Relaxed structures: Mo3Zn2N

Films of Mo3Zn2N with (001) faces were cut to different thicknesses. Each has the bulk's composition, and bare surfaces. Indices refer to the conventional cell of the ordered crystal (P4132). The in-plane lattice was held at the bulk's, and all atoms relaxed.

Mo3Zn2N (P4132), relaxed in PBEsol:
{"group": "P4_132", "cell": {"a": 6.732}, "sites": [["Mo", "12d", 0.0436, 0.875, 0.7064], ["N", "4a", 0.125, 0.625, 0.875], ["Zn", "8c", 0.0692, 0.0692, 0.0692]]}

Mo3Zn2N (P4132), relaxed in r2SCAN+D3(BJ):
{"group": "P4_132", "cell": {"a": 6.74}, "sites": [["Mo", "12d", 0.0446, 0.875, 0.7054], ["N", "4a", 0.125, 0.625, 0.875], ["Zn", "8c", 0.0693, 0.0693, 0.0693]]}

The (001) surface of Mo3Zn2N (P4132), 5.0 Å film, relaxed in r2SCAN:
18
Lattice="6.7705 0 0 0 6.7705 0 0 0 17.4624" pbc="T T F"
Mo 3.295 2.472 6.681
Zn 5.747 1.115 6.804
Zn 0.633 2.99 6.958
N 4.117 4.325 7.166
Mo 1.494 0.475 7.331
Mo 5.903 5.084 7.714
Mo 2.351 4.781 7.966
Zn 3.955 0.322 8.268
Mo 4.618 2.925 8.731
N 0.834 5.912 8.731
Zn 2.015 2.262 9.194
Mo 6.473 0.659 9.497
Mo 0.006 4.211 9.748
Mo 2.167 6.571 10.131
N 6.018 2.424 10.296
Zn 4.683 5.711 10.504
Zn 2.808 4.055 10.659
Mo 4.165 1.602 10.781

The (001) surface of Mo3Zn2N (P4132), 5.0 Å film, relaxed in PBEsol:
18
Lattice="6.732 0 0 0 6.732 0 0 0 17.4624" pbc="T T F"
Mo 3.258 2.45 6.689
Zn 5.716 1.113 6.791
Zn 0.616 2.98 7.018
N 4.109 4.253 7.135
Mo 1.486 0.468 7.346
Mo 5.844 5.085 7.728
Mo 2.367 4.764 7.967
Zn 3.94 0.326 8.262
Mo 4.599 2.916 8.731
N 0.827 5.876 8.731
Zn 2.009 2.257 9.201
Mo 6.447 0.684 9.495
Mo 0.036 4.161 9.734
Mo 2.151 6.535 10.117
N 5.936 2.426 10.328
Zn 4.663 5.665 10.445
Zn 2.796 4.033 10.672
Mo 4.133 1.575 10.774

The (001) surface of Mo3Zn2N (P4132), 5.0 Å film, relaxed in r2SCAN+D3(BJ):
18
Lattice="6.7403 0 0 0 6.7403 0 0 0 17.4624" pbc="T T F"
Mo 3.285 2.455 6.672
Zn 5.717 1.105 6.796
Zn 0.626 2.978 6.961
N 4.104 4.298 7.15
Mo 1.488 0.47 7.326
Mo 5.874 5.067 7.712
Mo 2.349 4.761 7.967
Zn 3.939 0.321 8.275
Mo 4.599 2.914 8.731
N 0.831 5.887 8.731
Zn 2.006 2.254 9.187
Mo 6.446 0.664 9.495
Mo 0.012 4.189 9.75
Mo 2.155 6.543 10.136
N 5.983 2.419 10.313
Zn 4.663 5.682 10.502
Zn 2.79 4.032 10.666
Mo 4.141 1.599 10.791

The (001) surface of Mo3Zn2N (P4132), 6.7 Å film, relaxed in r2SCAN:
24
Lattice="6.7705 0 0 0 6.7705 0 0 0 19.1454" pbc="T T F"
Zn 5.701 1.171 6.626
Mo 3.287 2.497 6.679
N 4.198 4.185 7.043
Zn 0.676 3.013 7.185
Mo 1.465 0.386 7.351
Mo 5.711 5.348 7.672
Mo 2.616 4.906 8.093
Zn 3.917 0.513 8.32
Mo 4.871 3.052 8.739
N 0.737 5.77 8.661
Zn 2.218 2.24 9.109
Mo 6.485 0.772 9.286
Mo 0.286 4.157 9.859
Zn 4.553 5.625 10.036
Mo 1.899 6.437 10.407
N 6.034 2.385 10.484
Zn 2.854 3.899 10.826
Mo 4.155 1.521 11.053
Mo 1.06 1.963 11.474
Mo 5.306 3.771 11.795
Zn 6.095 6.398 11.961
N 2.572 0.8 12.103
Zn 1.07 4.557 12.52
Mo 3.483 5.882 12.467

The (001) surface of Mo3Zn2N (P4132), 6.7 Å film, relaxed in PBEsol:
24
Lattice="6.732 0 0 0 6.732 0 0 0 19.1454" pbc="T T F"
Zn 5.666 1.167 6.644
Mo 3.237 2.477 6.693
N 4.187 4.139 7.061
Zn 0.647 3.007 7.215
Mo 1.46 0.395 7.349
Mo 5.693 5.308 7.676
Mo 2.598 4.861 8.094
Zn 3.897 0.508 8.321
N 0.75 5.76 8.663
Mo 4.835 3.04 8.759
Zn 2.197 2.221 9.122
Mo 6.446 0.777 9.302
Mo 0.286 4.143 9.843
Zn 4.534 5.587 10.024
Mo 1.897 6.406 10.387
N 5.982 2.394 10.482
Zn 2.835 3.874 10.825
Mo 4.134 1.495 11.051
Mo 1.039 1.943 11.469
Mo 5.272 3.761 11.796
Zn 6.085 6.373 11.93
N 2.545 0.773 12.084
Zn 1.066 4.533 12.502
Mo 3.495 5.843 12.452

The (001) surface of Mo3Zn2N (P4132), 6.7 Å film, relaxed in r2SCAN+D3(BJ):
24
Lattice="6.7403 0 0 0 6.7403 0 0 0 19.1454" pbc="T T F"
Zn 5.669 1.163 6.623
Mo 3.262 2.479 6.673
N 4.182 4.163 7.035
Zn 0.66 3.002 7.197
Mo 1.46 0.387 7.342
Mo 5.69 5.324 7.666
Mo 2.605 4.877 8.093
Zn 3.898 0.511 8.326
Mo 4.844 3.041 8.739
N 0.74 5.75 8.661
Zn 2.202 2.228 9.113
Mo 6.457 0.775 9.283
Mo 0.284 4.145 9.862
Zn 4.538 5.598 10.033
Mo 1.896 6.411 10.406
N 6 2.38 10.484
Zn 2.842 3.881 10.82
Mo 4.136 1.507 11.053
Mo 1.05 1.954 11.48
Mo 5.281 3.757 11.804
Zn 6.08 6.372 11.948
N 2.559 0.793 12.11
Zn 1.071 4.533 12.522
Mo 3.479 5.849 12.473

The (001) surface of Mo3Zn2N (P4132), 8.4 Å film, relaxed in r2SCAN:
30
Lattice="6.7705 0 0 0 6.7705 0 0 0 20.8284" pbc="T T F"
Zn 5.686 1.176 6.61
Mo 3.3 2.571 6.681
N 4.208 4.275 6.987
Zn 0.656 3.032 7.181
Mo 1.445 0.422 7.299
Mo 5.742 5.322 7.707
Mo 2.572 4.911 8.117
Zn 3.902 0.491 8.305
Mo 4.799 3.036 8.663
N 0.804 5.895 8.711
Zn 2.173 2.225 9.132
Mo 6.486 0.861 9.241
Mo 0.291 4.222 9.793
Zn 4.552 5.571 10.074
N 5.94 2.523 10.414
Mo 1.959 6.504 10.414
Zn 2.892 3.911 10.754
Mo 4.241 1.402 11.036
Mo 0.831 1.978 11.588
Zn 6.238 6.29 11.697
N 2.569 0.889 12.117
Mo 5.428 3.665 12.165
Zn 1.202 4.561 12.523
Mo 3.552 5.891 12.711
Mo 3.141 2.721 13.122
Mo 1.27 0.248 13.529
Zn 5.431 1.037 13.648
N 4.188 4.255 13.842
Mo 5.892 5.163 14.147
Zn 0.517 2.777 14.218

The (001) surface of Mo3Zn2N (P4132), 8.4 Å film, relaxed in PBEsol:
30
Lattice="6.732 0 0 0 6.732 0 0 0 20.8284" pbc="T T F"
Zn 5.659 1.178 6.621
Mo 3.257 2.546 6.705
N 4.193 4.228 7.015
Zn 0.643 3.029 7.208
Mo 1.451 0.436 7.318
Mo 5.715 5.303 7.714
Mo 2.567 4.878 8.129
Zn 3.89 0.492 8.316
Mo 4.778 3.031 8.694
N 0.806 5.861 8.709
Mo 6.453 0.864 9.244
Zn 2.163 2.214 9.152
Mo 0.29 4.199 9.786
Zn 4.525 5.536 10.068
N 5.908 2.507 10.414
Mo 1.939 6.476 10.414
Zn 2.879 3.89 10.76
Mo 4.216 1.393 11.043
Mo 0.819 1.962 11.584
Zn 6.201 6.252 11.677
N 2.554 0.877 12.12
Mo 5.384 3.637 12.135
Zn 1.191 4.525 12.512
Mo 3.537 5.847 12.699
Mo 3.112 2.7 13.114
Mo 1.247 0.232 13.51
Zn 5.386 1.04 13.621
N 4.187 4.221 13.813
Mo 5.869 5.158 14.124
Zn 0.505 2.756 14.207

The (001) surface of Mo3Zn2N (P4132), 8.4 Å film, relaxed in r2SCAN+D3(BJ):
30
Lattice="6.7403 0 0 0 6.7403 0 0 0 20.8284" pbc="T T F"
Zn 5.655 1.169 6.616
Mo 3.275 2.554 6.68
N 4.193 4.255 6.974
Zn 0.643 3.019 7.199
Mo 1.437 0.417 7.293
Mo 5.717 5.302 7.702
Mo 2.565 4.884 8.119
Zn 3.883 0.488 8.316
Mo 4.775 3.027 8.662
N 0.803 5.867 8.713
Zn 2.162 2.213 9.136
Mo 6.457 0.857 9.245
Mo 0.291 4.203 9.801
Zn 4.537 5.541 10.074
N 5.908 2.517 10.414
Mo 1.953 6.472 10.414
Zn 2.884 3.888 10.754
Mo 4.222 1.394 11.027
Mo 0.828 1.969 11.584
Zn 6.213 6.263 11.693
N 2.559 0.882 12.116
Mo 5.399 3.65 12.167
Zn 1.197 4.542 12.512
Mo 3.541 5.861 12.709
Mo 3.123 2.709 13.126
Mo 1.268 0.248 13.535
Zn 5.406 1.042 13.63
N 4.17 4.233 13.855
Mo 5.871 5.15 14.149
Zn 0.516 2.771 14.212

The (001) surface of Mo3Zn2N (P4132), 10.1 Å film, relaxed in r2SCAN:
36
Lattice="6.7705 0 0 0 6.7705 0 0 0 22.5115" pbc="T T F"
Zn 5.674 1.166 6.627
Mo 3.281 2.558 6.677
N 4.166 4.293 6.914
Zn 0.63 3.031 7.205
Mo 1.41 0.394 7.267
Mo 5.697 5.281 7.725
Mo 2.589 4.91 8.106
Zn 3.871 0.477 8.295
Mo 4.77 3.022 8.608
N 0.795 5.874 8.699
Zn 2.144 2.232 9.109
Mo 6.477 0.818 9.264
Mo 0.259 4.243 9.839
Zn 4.559 5.576 10.078
N 5.895 2.536 10.394
Mo 1.979 6.507 10.388
Zn 2.89 3.894 10.763
Mo 4.195 1.414 10.971
Mo 0.81 1.971 11.54
Zn 6.276 6.262 11.748
N 2.51 0.849 12.118
Mo 5.365 3.649 12.123
Zn 1.174 4.58 12.433
Mo 3.645 5.912 12.672
Mo 3.091 2.567 13.248
Zn 5.529 1.153 13.403
N 4.181 4.282 13.812
Mo 1.385 0.363 13.903
Zn 0.486 2.908 14.216
Mo 5.974 5.246 14.405
Mo 2.312 4.875 14.787
Mo 4.795 2.991 15.244
Zn 4.015 0.355 15.307
N 0.781 5.862 15.597
Mo 6.667 0.827 15.834
Zn 2.288 2.219 15.884

The (001) surface of Mo3Zn2N (P4132), 10.1 Å film, relaxed in PBEsol:
36
Lattice="6.732 0 0 0 6.732 0 0 0 22.5115" pbc="T T F"
Zn 5.644 1.181 6.65
Mo 3.222 2.541 6.692
N 4.149 4.24 6.987
Zn 0.609 3.041 7.216
Mo 1.413 0.421 7.301
Mo 5.682 5.283 7.72
Mo 2.565 4.877 8.127
Zn 3.859 0.487 8.304
Mo 4.757 3.024 8.655
N 0.783 5.84 8.702
Zn 2.133 2.225 9.128
Mo 6.439 0.824 9.276
Mo 0.268 4.209 9.836
Zn 4.536 5.54 10.074
N 5.867 2.521 10.405
Mo 1.952 6.477 10.391
Zn 2.879 3.873 10.779
Mo 4.176 1.405 10.972
Mo 0.81 1.961 11.539
Zn 6.245 6.225 11.732
N 2.501 0.845 12.106
Mo 5.318 3.621 12.121
Zn 1.17 4.557 12.438
Mo 3.634 5.889 12.675
Mo 3.073 2.542 13.235
Zn 5.499 1.141 13.384
N 4.149 4.257 13.809
Mo 1.391 0.342 13.856
Zn 0.493 2.879 14.208
Mo 5.931 5.221 14.385
Mo 2.316 4.815 14.792
Mo 4.779 2.945 15.211
Zn 3.975 0.325 15.295
N 0.783 5.858 15.524
Mo 6.588 0.825 15.819
Zn 2.278 2.185 15.861

The (001) surface of Mo3Zn2N (P4132), 10.1 Å film, relaxed in r2SCAN+D3(BJ):
36
Lattice="6.7403 0 0 0 6.7403 0 0 0 22.5115" pbc="T T F"
Zn 5.641 1.159 6.635
Mo 3.254 2.541 6.684
N 4.154 4.273 6.905
Zn 0.618 3.021 7.223
Mo 1.404 0.395 7.261
Mo 5.673 5.26 7.724
Mo 2.582 4.883 8.109
Zn 3.852 0.474 8.311
Mo 4.748 3.011 8.614
N 0.798 5.848 8.7
Zn 2.132 2.22 9.118
Mo 6.448 0.814 9.268
Mo 0.26 4.229 9.847
Zn 4.545 5.547 10.08
N 5.867 2.527 10.395
Mo 1.973 6.473 10.389
Zn 2.881 3.872 10.766
Mo 4.178 1.404 10.971
Mo 0.808 1.966 11.54
Zn 6.252 6.238 11.746
N 2.497 0.843 12.117
Mo 5.343 3.637 12.123
Zn 1.175 4.564 12.432
Mo 3.63 5.882 12.664
Mo 3.078 2.556 13.243
Zn 5.502 1.15 13.393
N 4.168 4.262 13.812
Mo 1.378 0.359 13.897
Zn 0.482 2.896 14.2
Mo 5.952 5.228 14.402
Mo 2.303 4.851 14.787
Zn 3.988 0.349 15.288
Mo 4.775 2.975 15.25
N 0.784 5.837 15.607
Mo 6.624 0.829 15.827
Zn 2.271 2.211 15.877
